Tetragonal Rb2K2Mg4BiSb3 from first principles

This crystal was modelled from RbKMg2Bi2 (P4mm) by replacing 75% of the Bi by Sb in an ordered pattern.

The geometry is from r2SCAN (VASP, 450 eV cutoff) under symmetry constraints. Single-point runs followed with the hybrid PBEsol0 (VASP). Values from PBEsol (VASP) and the machine-learned potential PET-OMAD-S follow a separate relaxation.

Computing times, on virtual CPUs of a shared Intel Xeon server
Method | k-points | One run
r2SCAN (VASP) | 4×4×4 | 3.7 min on 2 CPUs
PBEsol (VASP) | 4×4×4 | 4 min on 1 CPU
r2SCAN+rVV10 (VASP) | 4×4×4 | 8.6 min on 1 CPU
HSE06 (VASP) | 2×2×2 | 4.2 min on 2 CPUs
PBEsol0 (VASP) | 2×2×2 | 4.2 min on 2 CPUs
PET-OMAD-S | n/a | under 1 s on 1 CPU
One run is the wall time to compute the 12-atom cell from scratch, at fixed geometry with those k-points, plus any analysis of its bands, orbitals and charges, which differs between methods.

Spin-orbit coupling is left out of the properties listed below, though the crystal holds Bi and Sb. PBEsol0 is a global hybrid on PBEsol.

Tetragonal, I4mm (No. 107), with a = 6.890 Å, c = 16.977 Å
Mg 8c (0.249, 0.249, 0.3240)
K 4b (0, 1/2, 0.1511)
Rb 2a (0, 0, 0.0025), 2a (0, 0, 0.5004)
Sb 2a (0, 0, 0.2272), 4b (0, 1/2, 0.4197)
Bi 2a (0, 0, 0.7231)

Band gap (eV): r2SCAN gives 1.51, PBEsol gives 1.00, PBEsol0 gives 2.14
Formation energy (eV/atom): r2SCAN gives −0.705, PBEsol gives −0.562, PET-OMAD-S gives −0.567
Volume per atom (Å³): r2SCAN gives 33.58, PBEsol gives 32.81, PET-OMAD-S gives 32.59
Bulk modulus (GPa): r2SCAN gives 23, PBEsol gives 22, PET-OMAD-S gives 20
Harmonic-mean electron mass (m_e): r2SCAN gives 0.152, PBEsol gives 0.116
Shear modulus (GPa): r2SCAN gives 14, PBEsol gives 14, PET-OMAD-S gives 13
Debye temperature from elasticity (K): r2SCAN gives 200, PBEsol gives 195, PET-OMAD-S gives 186

In r2SCAN the gap is nearly direct in this ordered cell; the valence edge is mainly Sb p and Bi p.

At 0 K, PBEsol finds no imaginary vibration at the zone centre.